Relaxed structures: LaTa2Ir2

The amount of Ni in LaTa2Ir2 was varied, by putting it in place of one Ir atom in cells of 45, 25 and 10 atoms. In each cell the atoms and the lattice relaxed.

LaTa2Ir2 (I4/mmm), relaxed in LDA (Quantum ESPRESSO):
{"group": "I4/mmm", "cell": {"a": 4.411, "c": 10.463}, "sites": [["Ir", "4e", 0, 0, 0.3723], ["La", "2a", 0, 0, 0], ["Ta", "4d", 0, 0.5, 0.25]]}

LaTa2Ir2 (I4/mmm), relaxed in revTPSS (VASP):
{"group": "I4/mmm", "cell": {"a": 4.438, "c": 10.591}, "sites": [["Ir", "4e", 0, 0, 0.3731], ["La", "2a", 0, 0, 0], ["Ta", "4d", 0, 0.5, 0.25]]}

LaTa2Ir2 (I4/mmm), relaxed in HSE06 (our DFT code):
{"group": "I4/mmm", "cell": {"a": 4.445, "c": 10.684}, "sites": [["Ir", "4e", 0, 0, 0.372], ["La", "2a", 0, 0, 0], ["Ta", "4d", 0, 0.5, 0.25]]}

LaTa2Ir2 (I4/mmm), relaxed in HSEsol (our DFT code):
{"group": "I4/mmm", "cell": {"a": 4.419, "c": 10.583}, "sites": [["Ir", "4e", 0, 0, 0.3723], ["La", "2a", 0, 0, 0], ["Ta", "4d", 0, 0.5, 0.25]]}

Ni substituting for Ir in LaTa2Ir2 (I4/mmm), 5.56% Ni, relaxed in r2SCAN (our DFT code):
{"group": "I4mm", "cell": {"a": 13.366, "c": 10.662}, "sites": [["Ir", "2a", 0, 0, 0.957], ["Ir", "8c", 0.1656, 0.1656, 0.4629], ["Ir", "8c", 0.1662, 0.1662, 0.2045], ["Ir", "8d", 0, 0.3327, 0.7057], ["Ir", "8d", 0, 0.3335, 0.9613], ["La", "2a", 0, 0, 0.333], ["La", "8c", 0.1667, 0.1667, 0.8325], ["La", "8d", 0, 0.3319, 0.3339], ["Ni", "2a", 0, 0, 0.7028], ["Ta", "4b", 0, 0.5, 0.0839], ["Ta", "8d", 0, 0.1653, 0.5858], ["Ta", "8d", 0, 0.1665, 0.0812], ["Ta", "16e", 0.1665, 0.3332, 0.5835]]}

Ni substituting for Ir in LaTa2Ir2 (I4/mmm), 5.56% Ni, relaxed in PBEsol (our DFT code):
{"group": "I4mm", "cell": {"a": 13.299, "c": 10.519}, "sites": [["Ir", "2a", 0, 0, 0.9547], ["Ir", "8c", 0.1654, 0.1654, 0.462], ["Ir", "8c", 0.1661, 0.1661, 0.2054], ["Ir", "8d", 0, 0.3327, 0.7065], ["Ir", "8d", 0, 0.3336, 0.9604], ["La", "2a", 0, 0, 0.3329], ["La", "8c", 0.167, 0.167, 0.8324], ["La", "8d", 0, 0.3318, 0.3339], ["Ni", "2a", 0, 0, 0.7052], ["Ta", "4b", 0, 0.5, 0.0838], ["Ta", "8d", 0, 0.165, 0.5867], ["Ta", "8d", 0, 0.1663, 0.0808], ["Ta", "16e", 0.1666, 0.3332, 0.5834]]}

Ni substituting for Ir in LaTa2Ir2 (I4/mmm), 5.56% Ni, relaxed in HSE06 (our DFT code):
{"group": "I4mm", "cell": {"a": 13.323, "c": 10.655}, "sites": [["Ir", "2a", 0, 0, 0.9565], ["Ir", "8c", 0.1655, 0.1655, 0.4626], ["Ir", "8c", 0.1661, 0.1661, 0.205], ["Ir", "8d", 0, 0.3327, 0.7062], ["Ir", "8d", 0, 0.3336, 0.9609], ["La", "2a", 0, 0, 0.3329], ["La", "8c", 0.167, 0.167, 0.8326], ["La", "8d", 0, 0.3318, 0.334], ["Ni", "2a", 0, 0, 0.7028], ["Ta", "4b", 0, 0.5, 0.0839], ["Ta", "8d", 0, 0.1658, 0.5854], ["Ta", "8d", 0, 0.1665, 0.0811], ["Ta", "16e", 0.1666, 0.3333, 0.5837]]}

Ni substituting for Ir in LaTa2Ir2 (I4/mmm), 5.56% Ni, relaxed in HSEsol (our DFT code):
{"group": "I4mm", "cell": {"a": 13.248, "c": 10.544}, "sites": [["Ir", "2a", 0, 0, 0.9551], ["Ir", "8c", 0.1654, 0.1654, 0.4624], ["Ir", "8c", 0.1661, 0.1661, 0.2052], ["Ir", "8d", 0, 0.3327, 0.7065], ["Ir", "8d", 0, 0.3336, 0.9606], ["La", "2a", 0, 0, 0.3329], ["La", "8c", 0.1671, 0.1671, 0.8326], ["La", "8d", 0, 0.3316, 0.334], ["Ni", "2a", 0, 0, 0.7033], ["Ta", "4b", 0, 0.5, 0.0839], ["Ta", "8d", 0, 0.1655, 0.5859], ["Ta", "8d", 0, 0.1664, 0.0807], ["Ta", "16e", 0.1666, 0.3333, 0.5836]]}

Ni substituting for Ir in LaTa2Ir2 (I4/mmm), 10% Ni, relaxed in r2SCAN (our DFT code):
{"group": "I4", "cell": {"a": 9.961, "c": 10.625}, "sites": [["Ir", "2a", 0, 0, 0.1759], ["Ir", "8c", 0.0995, 0.2982, 0.6705], ["Ir", "8c", 0.1004, 0.2996, 0.9286], ["La", "2a", 0, 0, 0.8002], ["La", "8c", 0.1008, 0.3004, 0.3003], ["Ni", "2a", 0, 0, 0.4302], ["Ta", "4b", 0, 0.5, 0.0498], ["Ta", "8c", 0.099, 0.8016, 0.5473], ["Ta", "8c", 0.1001, 0.8003, 0.0517]]}

Ni substituting for Ir in LaTa2Ir2 (I4/mmm), 10% Ni, relaxed in PBEsol (our DFT code):
{"group": "I4", "cell": {"a": 9.906, "c": 10.486}, "sites": [["Ir", "2a", 0, 0, 0.1786], ["Ir", "8c", 0.0993, 0.2978, 0.6716], ["Ir", "8c", 0.1002, 0.2993, 0.9278], ["La", "2a", 0, 0, 0.8003], ["La", "8c", 0.1013, 0.3013, 0.3003], ["Ni", "2a", 0, 0, 0.4272], ["Ta", "4b", 0, 0.5, 0.0501], ["Ta", "8c", 0.0988, 0.802, 0.546], ["Ta", "8c", 0.1001, 0.8004, 0.0526]]}

Ni substituting for Ir in LaTa2Ir2 (I4/mmm), 10% Ni, relaxed in HSE06 (our DFT code):
{"group": "I4", "cell": {"a": 9.932, "c": 10.62}, "sites": [["Ir", "2a", 0, 0, 0.1761], ["Ir", "8c", 0.0995, 0.298, 0.6707], ["Ir", "8c", 0.1004, 0.2995, 0.9283], ["La", "2a", 0, 0, 0.8002], ["La", "8c", 0.1011, 0.3009, 0.3001], ["Ni", "2a", 0, 0, 0.4305], ["Ta", "4b", 0, 0.5, 0.0495], ["Ta", "8c", 0.0993, 0.801, 0.5479], ["Ta", "8c", 0.1001, 0.8003, 0.0516]]}

Ni substituting for Ir in LaTa2Ir2 (I4/mmm), 10% Ni, relaxed in HSEsol (our DFT code):
{"group": "I4", "cell": {"a": 9.875, "c": 10.508}, "sites": [["Ir", "2a", 0, 0, 0.1776], ["Ir", "8c", 0.0994, 0.2978, 0.6708], ["Ir", "8c", 0.1003, 0.2993, 0.9281], ["La", "2a", 0, 0, 0.8003], ["La", "8c", 0.1013, 0.3013, 0.3001], ["Ni", "2a", 0, 0, 0.4298], ["Ta", "4b", 0, 0.5, 0.0495], ["Ta", "8c", 0.0991, 0.8014, 0.5472], ["Ta", "8c", 0.1, 0.8004, 0.0521]]}

Ni substituting for Ir in LaTa2Ir2 (I4/mmm), 25% Ni, relaxed in r2SCAN (our DFT code):
10
Lattice="-2.221 -2.221 -5.2788 2.221 2.221 -5.2788 4.4434 -4.4434 0" pbc="T T T"
Ir 2.222 -2.222 -9.19
Ta 2.236 -4.444 -7.907
Ta -0.001 -2.207 -7.907
Ta 4.444 -2.236 -7.907
Ta 2.207 0.001 -7.907
Ni 0 0 -6.672
La 2.222 -2.222 -5.275
Ir 0 0 -3.937
Ir 2.222 -2.222 -1.349
La 0 0 -0.016

Ni substituting for Ir in LaTa2Ir2 (I4/mmm), 25% Ni, relaxed in PBEsol (our DFT code):
10
Lattice="-2.2093 -2.2093 -5.1997 2.2093 2.2093 -5.1997 4.4184 -4.4184 0" pbc="T T T"
Ir 2.209 -2.209 -9.061
Ta 2.228 -4.422 -7.787
Ta -0.004 -2.191 -7.787
Ta 4.422 -2.228 -7.787
Ta 2.191 0.004 -7.787
Ni 0 0 -6.545
La 2.209 -2.209 -5.197
Ir 0 0 -3.905
Ir 2.209 -2.209 -1.322
La 0 0 -0.021

Ni substituting for Ir in LaTa2Ir2 (I4/mmm), 25% Ni, relaxed in LDA (Quantum ESPRESSO):
10
Lattice="-2.1961 -2.1961 -5.142 2.1961 2.1961 -5.142 4.3911 -4.3911 0" pbc="T T T"
Ir 2.196 -2.196 -8.956
Ta 2.219 -4.396 -7.697
Ta -0.005 -2.172 -7.697
Ta 4.396 -2.219 -7.697
Ta 2.172 0.005 -7.697
Ni 0 0 -6.474
La 2.196 -2.196 -5.14
Ir 0 0 -3.868
Ir 2.196 -2.196 -1.312
La 0 0 -0.024

Ni substituting for Ir in LaTa2Ir2 (I4/mmm), 25% Ni, relaxed in revTPSS (VASP):
10
Lattice="-2.2106 -2.2106 -5.2097 2.2106 2.2106 -5.2097 4.422 -4.422 0" pbc="T T T"
Ir 2.211 -2.211 -9.081
Ta 2.229 -4.426 -7.802
Ta -0.004 -2.193 -7.802
Ta 4.426 -2.229 -7.802
Ta 2.193 0.004 -7.802
Ni 0 0 -6.55
La 2.211 -2.211 -5.208
Ir 0 0 -3.919
Ir 2.211 -2.211 -1.322
La 0 0 -0.02

Ni substituting for Ir in LaTa2Ir2 (I4/mmm), 25% Ni, relaxed in HSE06 (our DFT code):
10
Lattice="-2.214 -2.214 -5.2846 2.214 2.214 -5.2846 4.4338 -4.4338 0" pbc="T T T"
Ir 2.217 -2.217 -9.199
Ta 2.228 -4.434 -7.919
Ta 0 -2.206 -7.919
Ta 4.434 -2.228 -7.919
Ta 2.206 0 -7.919
Ni 0 0 -6.684
La 2.217 -2.217 -5.277
Ir 0 0 -3.935
Ir 2.217 -2.217 -1.348
La 0 0 -0.012

Ni substituting for Ir in LaTa2Ir2 (I4/mmm), 25% Ni, relaxed in HSEsol (our DFT code):
10
Lattice="-2.2018 -2.2018 -5.2206 2.2018 2.2018 -5.2206 4.4082 -4.4082 0" pbc="T T T"
Ir 2.204 -2.204 -9.088
Ta 2.217 -4.409 -7.821
Ta -0.001 -2.191 -7.821
Ta 4.409 -2.217 -7.821
Ta 2.191 0.001 -7.821
Ni 0 0 -6.602
La 2.204 -2.204 -5.212
Ir 0 0 -3.899
Ir 2.204 -2.204 -1.329
La 0 0 -0.012
